Relaxed structures: Mo2Se3Te

Biaxial strain was applied to Mo2Se3Te in the (0001) plane. Positive strain is tensile. The atoms and the rest of the lattice relaxed, so that the only stress is the imposed one.

Mo2Se3Te (P3m1), -1.5% biaxial strain in the (0001) plane, relaxed in PBE+D3(BJ):
{"group": "P3m1", "cell": {"a": 3.281, "c": 13.052}, "sites": [["Mo", "1a", 0, 0, 0.7461], ["Mo", "1c", "2/3", "1/3", 0.2608], ["Se", "1a", 0, 0, 0.3877], ["Se", "1c", "2/3", "1/3", 0.6178], ["Se", "1c", "2/3", "1/3", 0.8741], ["Te", "1a", 0, 0, 0.1136]]}

Mo2Se3Te (P3m1), -0.75% biaxial strain in the (0001) plane, relaxed in PBE+D3(BJ):
{"group": "P3m1", "cell": {"a": 3.306, "c": 13.01}, "sites": [["Mo", "1a", 0, 0, 0.746], ["Mo", "1c", "2/3", "1/3", 0.2608], ["Se", "1a", 0, 0, 0.3874], ["Se", "1c", "2/3", "1/3", 0.618], ["Se", "1c", "2/3", "1/3", 0.8738], ["Te", "1a", 0, 0, 0.114]]}

Mo2Se3Te (P3m1), +0.75% biaxial strain in the (0001) plane, relaxed in PBE+D3(BJ):
{"group": "P3m1", "cell": {"a": 3.356, "c": 12.929}, "sites": [["Mo", "1a", 0, 0, 0.746], ["Mo", "1c", "2/3", "1/3", 0.2607], ["Se", "1a", 0, 0, 0.3868], ["Se", "1c", "2/3", "1/3", 0.6185], ["Se", "1c", "2/3", "1/3", 0.8733], ["Te", "1a", 0, 0, 0.1147]]}

Mo2Se3Te (P3m1), +1.5% biaxial strain in the (0001) plane, relaxed in PBE+D3(BJ):
{"group": "P3m1", "cell": {"a": 3.381, "c": 12.889}, "sites": [["Mo", "1a", 0, 0, 0.746], ["Mo", "1c", "2/3", "1/3", 0.2607], ["Se", "1a", 0, 0, 0.3865], ["Se", "1c", "2/3", "1/3", 0.6187], ["Se", "1c", "2/3", "1/3", 0.8731], ["Te", "1a", 0, 0, 0.115]]}

Mo2Se3Te (P3m1), +1.5% biaxial strain in the (0001) plane, other dimensions held, relaxed in PBE+D3(BJ):
{"group": "P3m1", "cell": {"a": 3.381, "c": 12.969}, "sites": [["Mo", "1a", 0, 0, 0.7461], ["Mo", "1c", "2/3", "1/3", 0.2606], ["Se", "1a", 0, 0, 0.3857], ["Se", "1c", "2/3", "1/3", 0.6195], ["Se", "1c", "2/3", "1/3", 0.8724], ["Te", "1a", 0, 0, 0.1157]]}
